Computed properties of Sn2Pb3Se4Te (I4mm)

Sn2Pb3Se4Te was modelled from Sn2Ge3Se4Te (I4mm; itself made from GeSe by substitution) by replacing Ge by Pb.

The geometry is from LDA (VASP, 500 eV cutoff) under symmetry constraints. Values from the machine-learned potential PET-MAD-S 1.6 follow a separate relaxation.

Computing times, on virtual CPUs of a shared server
Method | k-points | One run
LDA (VASP) | 7×7×7 | 2.9 min on 4 CPUs
r2SCAN (VASP) | 7×7×7 | 11 min on 6 CPUs
PET-MAD-S 1.6 | n/a | under 1 s on 1 CPU
One run is the wall time to compute the 10-atom cell from scratch, at fixed geometry with those k-points, plus any analysis of its bands, orbitals and charges, which differs between methods.

The crystal is tetragonal (I4mm). Its primitive cell in POSCAR format:
Sn2Pb3Se4Te
1.0
0 -4.2982 0
-4.2982 0 0
2.1491 -2.1491 -15.136
Pb Se Sn Te
3 4 2 1
Direct
0.0004 0.9996 0.9992
0.4035 0.5965 0.193
0.7991 0.2009 0.4018
0.9007 0.0993 0.1985
0.6975 0.3025 0.605
0.1005 0.8995 0.7989
0.5031 0.4969 0.9938
0.1957 0.8043 0.6085
0.6006 0.3994 0.7987
0.2988 0.7012 0.4025

Property | LDA | PET-MAD-S 1.6
Formation energy (eV/atom) | −0.432 | −0.523
Volume per atom (Å³) | 27.96 | 30.17

At 0 K, PET-MAD-S 1.6 finds it unstable, with imaginary vibration at the zone centre (down to 65i cm⁻¹).